Relaxed structures: TiWC

In TiWC, every C atom was replaced by N or Si. Each began in the structure of TiWC, and the atoms and the lattice relaxed within its symmetry.

TiWSi (P3m1), unstable to distortion according to a learned potential, relaxed in PBE (VASP):
{"group": "P3m1", "cell": {"a": 3.103, "c": 5.796}, "sites": [["Si", "1a", 0, 0, 0.9903], ["Ti", "1b", "1/3", "2/3", 0.3298], ["W", "1c", "2/3", "1/3", 0.6799]]}

TiWN (P3m1), held on the lattice of TiWC, relaxed in PBE (VASP):
{"group": "P3m1", "cell": {"a": 3.01, "c": 4.833}, "sites": [["N", "1a", 0, 0, 0.0064], ["Ti", "1b", "1/3", "2/3", 0.2488], ["W", "1c", "2/3", "1/3", 0.7448]]}
